Relaxed structures: InSb

Films of InSb with (10-10) faces were cut to different thicknesses. Each has the bulk's composition, and bare surfaces. The in-plane lattice was held at the bulk's, and all atoms relaxed.

The (10-10) surface of InSb (P63mc), 4.0 Å film, relaxed in r2SCAN (VASP):
4
Lattice="7.6116 0 0 0 4.6244 0 0 0 14.3278" pbc="T T F"
Sb 6.398 2.312 6.061
In 0.072 0 7.02
In 3.878 2.312 7.307
Sb 2.592 0 8.267

The (10-10) surface of InSb (P63mc), 8.0 Å film, relaxed in r2SCAN (VASP):
8
Lattice="7.6116 0 0 0 4.6244 0 0 0 18.3109" pbc="T T F"
Sb 6.625 2.312 6.152
In 4.05 2.312 7.152
In 7.277 0 7.693
Sb 2.6 0 7.858
Sb 6.405 0 10.453
In 3.471 0 10.618
In 0.244 2.312 11.159
Sb 2.819 2.312 12.159

The (10-10) surface of InSb (P63mc), 11.9 Å film, relaxed in r2SCAN (VASP):
12
Lattice="7.6116 0 0 0 4.6244 0 0 0 22.294" pbc="T T F"
Sb 6.667 2.312 6.145
In 4.089 2.312 7.121
In 7.318 4.624 7.687
Sb 2.633 4.624 7.837
Sb 6.487 4.624 10.423
In 3.632 4.624 10.537
In 7.438 2.312 11.757
Sb 2.682 2.312 11.871
Sb 6.439 2.312 14.457
In 3.513 2.312 14.607
In 0.284 4.624 15.173
Sb 2.861 4.624 16.149

The (10-10) surface of InSb (P63mc), 15.9 Å film, relaxed in r2SCAN (VASP):
16
Lattice="7.6116 0 0 0 4.6244 0 0 0 26.2772" pbc="T T F"
Sb 6.69 2.311 6.141
In 4.108 2.311 7.103
In 7.331 4.624 7.689
Sb 2.649 4.624 7.813
Sb 6.513 4.624 10.427
In 3.661 4.624 10.506
Sb 2.694 2.311 11.834
In 7.456 2.311 11.766
Sb 6.5 2.311 14.443
In 3.65 2.311 14.511
Sb 2.707 4.624 15.85
In 7.467 4.624 15.771
Sb 6.455 4.624 18.464
In 3.525 4.624 18.588
In 0.302 2.311 19.174
Sb 2.884 2.311 20.136
